Relaxed structures: SbSeO

In SbSeO, every Se atom was replaced by S or Te. Each began in the structure of SbSeO, and the atoms and the lattice relaxed within its symmetry.

SbSeO (I4/mmm), unstable to distortion according to a learned potential, relaxed in MS0 (VASP):
{"group": "I4/mmm", "cell": {"a": 3.874, "c": 15.369}, "sites": [["O", "4d", 0, 0.5, 0.25], ["Sb", "4e", 0, 0, 0.1702], ["Se", "4e", 0, 0, 0.4236]]}

SbSeO (I4/mmm), unstable to distortion according to a learned potential, relaxed in LAK (VASP):
{"group": "I4/mmm", "cell": {"a": 3.926, "c": 15.616}, "sites": [["O", "4d", 0, 0.5, 0.25], ["Sb", "4e", 0, 0, 0.1718], ["Se", "4e", 0, 0, 0.4249]]}

SbSO (I4/mmm), unstable to distortion according to a learned potential, relaxed in r2SCAN (our DFT code):
{"group": "I4/mmm", "cell": {"a": 3.824, "c": 14.335}, "sites": [["O", "4d", 0, 0.5, 0.25], ["S", "4e", 0, 0, 0.4284], ["Sb", "4e", 0, 0, 0.1641]]}

SbSO (I4/mmm), unstable to distortion according to a learned potential, relaxed in PBEsol (our DFT code):
{"group": "I4/mmm", "cell": {"a": 3.808, "c": 14.168}, "sites": [["O", "4d", 0, 0.5, 0.25], ["S", "4e", 0, 0, 0.4273], ["Sb", "4e", 0, 0, 0.1627]]}

SbSO (I4/mmm), unstable to distortion according to a learned potential, relaxed in MS0 (VASP):
{"group": "I4/mmm", "cell": {"a": 3.821, "c": 14.399}, "sites": [["O", "4d", 0, 0.5, 0.25], ["S", "4e", 0, 0, 0.4289], ["Sb", "4e", 0, 0, 0.1641]]}

SbSO (I4/mmm), unstable to distortion according to a learned potential, relaxed in LAK (VASP):
{"group": "I4/mmm", "cell": {"a": 3.863, "c": 14.595}, "sites": [["O", "4d", 0, 0.5, 0.25], ["S", "4e", 0, 0, 0.4301], ["Sb", "4e", 0, 0, 0.1655]]}

SbTeO (I4/mmm), unstable to distortion according to a learned potential, relaxed in PBEsol (our DFT code):
{"group": "I4/mmm", "cell": {"a": 3.949, "c": 16.695}, "sites": [["O", "4d", 0, 0.5, 0.25], ["Sb", "4e", 0, 0, 0.1787], ["Te", "4e", 0, 0, 0.4178]]}

SbTeO (I4/mmm), unstable to distortion according to a learned potential, relaxed in MS0 (VASP):
{"group": "I4/mmm", "cell": {"a": 3.949, "c": 16.869}, "sites": [["O", "4d", 0, 0.5, 0.25], ["Sb", "4e", 0, 0, 0.1787], ["Te", "4e", 0, 0, 0.4187]]}

SbTeO (I4/mmm), unstable to distortion according to a learned potential, relaxed in LAK (VASP):
{"group": "I4/mmm", "cell": {"a": 4.024, "c": 17.227}, "sites": [["O", "4d", 0, 0.5, 0.25], ["Sb", "4e", 0, 0, 0.1807], ["Te", "4e", 0, 0, 0.42]]}

SbSO (I4/mmm), held on the lattice of SbSeO, relaxed in r2SCAN (our DFT code):
{"group": "I4/mmm", "cell": {"a": 3.879, "c": 15.32}, "sites": [["O", "4d", 0, 0.5, 0.25], ["S", "4e", 0, 0, 0.4318], ["Sb", "4e", 0, 0, 0.1688]]}

SbSO (I4/mmm), held on the lattice of SbSeO, relaxed in PBEsol (our DFT code):
{"group": "I4/mmm", "cell": {"a": 3.865, "c": 15.114}, "sites": [["O", "4d", 0, 0.5, 0.25], ["S", "4e", 0, 0, 0.4308], ["Sb", "4e", 0, 0, 0.1674]]}

SbSO (I4/mmm), held on the lattice of SbSeO, relaxed in MS0 (VASP):
{"group": "I4/mmm", "cell": {"a": 3.873, "c": 15.366}, "sites": [["O", "4d", 0, 0.5, 0.25], ["S", "4e", 0, 0, 0.4322], ["Sb", "4e", 0, 0, 0.1685]]}

SbSO (I4/mmm), held on the lattice of SbSeO, relaxed in LAK (VASP):
{"group": "I4/mmm", "cell": {"a": 3.925, "c": 15.605}, "sites": [["O", "4d", 0, 0.5, 0.25], ["S", "4e", 0, 0, 0.4336], ["Sb", "4e", 0, 0, 0.1701]]}
